Relaxed structures: ZnTe

In ZnTe, a fraction x of the Te atoms was replaced by Se. Every composition used one cell of 16 atoms with 8 of these sites, and the atoms and the lattice relaxed.

ZnTe (R-3m), relaxed in HSE06+D3 (VASP):
{"group": "R-3m", "cell": {"a": 4.3, "c": 21.171}, "sites": [["Te", "6c", 0, 0, 0.2545], ["Zn", "6c", 0, 0, 0.1222]]}

ZnTe (R-3m), relaxed in rVV10 (our DFT code):
{"group": "R-3m", "cell": {"a": 4.358, "c": 21.129}, "sites": [["Te", "6c", 0, 0, 0.257], ["Zn", "6c", 0, 0, 0.1213]]}

Zn4Te3Se (R-3m), relaxed in rVV10 (our DFT code):
{"group": "R-3m", "cell": {"a": 8.579, "c": 20.888}, "sites": [["Se", "6c", 0, 0, 0.2449], ["Te", "18h", 0.003, 0.5015, 0.2597], ["Zn", "6c", 0, 0, 0.1181], ["Zn", "18h", 0.0058, 0.5029, 0.8785]]}

Zn4Te3Se (R-3m), relaxed in r2SCAN+D3(BJ) (our DFT code):
{"group": "R-3m", "cell": {"a": 8.421, "c": 20.925}, "sites": [["Se", "6c", 0, 0, 0.2425], ["Te", "18h", 0.0031, 0.5016, 0.257], ["Zn", "6c", 0, 0, 0.1195], ["Zn", "18h", 0.0066, 0.5033, 0.8765]]}

Zn8Te3Se5 (Cm), relaxed in r2SCAN+D3(BJ) (our DFT code):
{"group": "Cm", "cell": {"a": 14.218, "b": 8.246, "c": 8.397, "beta": 126.15}, "sites": [["Se", "2a", 0.2462, 0.5, 0.2531], ["Se", "4b", 0.0012, 0.2506, 0.2592], ["Se", "4b", 0.4974, 0.2483, 0.7354], ["Te", "2a", 0.2301, 0, 0.2084], ["Te", "2a", 0.2667, 0, 0.7819], ["Te", "2a", 0.2669, 0.5, 0.7874], ["Zn", "2a", 0.1178, 0, 0.367], ["Zn", "2a", 0.1208, 0.5, 0.3671], ["Zn", "2a", 0.3797, 0, 0.625], ["Zn", "2a", 0.3834, 0.5, 0.6368], ["Zn", "4b", 0.1292, 0.2505, 0.6396], ["Zn", "4b", 0.3664, 0.254, 0.3525]]}

Zn4TeSe3 (R-3m), relaxed in rVV10 (our DFT code):
{"group": "R-3m", "cell": {"a": 8.313, "c": 20.139}, "sites": [["Se", "18h", 0.0024, 0.5012, 0.7494], ["Te", "6c", 0, 0, 0.2681], ["Zn", "6c", 0, 0, 0.12], ["Zn", "18h", 0.0026, 0.5013, 0.1178]]}

Zn4TeSe3 (R-3m), relaxed in r2SCAN+D3(BJ) (our DFT code):
{"group": "R-3m", "cell": {"a": 8.164, "c": 20.083}, "sites": [["Se", "18h", 0.0033, 0.5017, 0.2518], ["Te", "6c", 0, 0, 0.2346], ["Zn", "6c", 0, 0, 0.3767], ["Zn", "18h", 0.0046, 0.5023, 0.6188]]}

ZnSe (R-3m), relaxed in HSE06+D3 (VASP):
{"group": "R-3m", "cell": {"a": 4.052, "c": 19.585}, "sites": [["Se", "6c", 0, 0, 0.252], ["Zn", "6c", 0, 0, 0.1174]]}

ZnSe (R-3m), relaxed in rVV10 (our DFT code):
{"group": "R-3m", "cell": {"a": 4.094, "c": 19.526}, "sites": [["Se", "6c", 0, 0, 0.2554], ["Zn", "6c", 0, 0, 0.1167]]}

ZnSe (R-3m), relaxed in r2SCAN+D3(BJ) (our DFT code):
{"group": "R-3m", "cell": {"a": 4.023, "c": 19.407}, "sites": [["Se", "6c", 0, 0, 0.253], ["Zn", "6c", 0, 0, 0.1178]]}
